Relaxed structures: PbCdSeTe

In PbCdSeTe, one Te atom in 7 was replaced by Br or Sb. All runs used one cell of 28 atoms, in which the atoms and the lattice relaxed.

PbCdSeTe (R3m), relaxed in PBE (VASP):
{"group": "R3m", "cell": {"a": 4.377, "c": 21.153}, "sites": [["Cd", "3a", 0, 0, 0.255], ["Pb", "3a", 0, 0, 0.7446], ["Se", "3a", 0, 0, 0.9928], ["Te", "3a", 0, 0, 0.5075]]}

Br substituting for Te in PbCdSeTe (R3m), 1 in 7, relaxed in PBE (VASP):
{"group": "R3", "cell": {"a": 11.592, "c": 21.165}, "sites": [["Br", "3a", 0, 0, 0.9283], ["Cd", "3a", 0, 0, 0.1731], ["Cd", "9b", 0.0501, 0.8017, 0.8368], ["Cd", "9b", 0.1439, 0.4293, 0.1735], ["Pb", "3a", 0, 0, 0.6844], ["Pb", "9b", 0.0449, 0.8091, 0.3501], ["Pb", "9b", 0.139, 0.421, 0.685], ["Se", "3a", 0, 0, 0.435], ["Se", "9b", 0.0521, 0.8135, 0.1017], ["Se", "9b", 0.1441, 0.4382, 0.4378], ["Te", "9b", 0.0507, 0.8077, 0.5858], ["Te", "9b", 0.144, 0.4269, 0.9223]]}

Sb substituting for Te in PbCdSeTe (R3m), 1 in 7, relaxed in PBE (VASP):
{"group": "R3", "cell": {"a": 11.556, "c": 21.15}, "sites": [["Cd", "3a", 0, 0, 0.1718], ["Cd", "9b", 0.0449, 0.8073, 0.8417], ["Cd", "9b", 0.1426, 0.426, 0.1718], ["Pb", "3a", 0, 0, 0.6861], ["Pb", "9b", 0.0502, 0.8106, 0.3507], ["Pb", "9b", 0.1465, 0.4329, 0.68], ["Sb", "3a", 0, 0, 0.9112], ["Se", "3a", 0, 0, 0.4389], ["Se", "9b", 0.0416, 0.8048, 0.1053], ["Se", "9b", 0.1297, 0.4196, 0.4337], ["Te", "9b", 0.0464, 0.8137, 0.5914], ["Te", "9b", 0.1414, 0.4303, 0.9227]]}
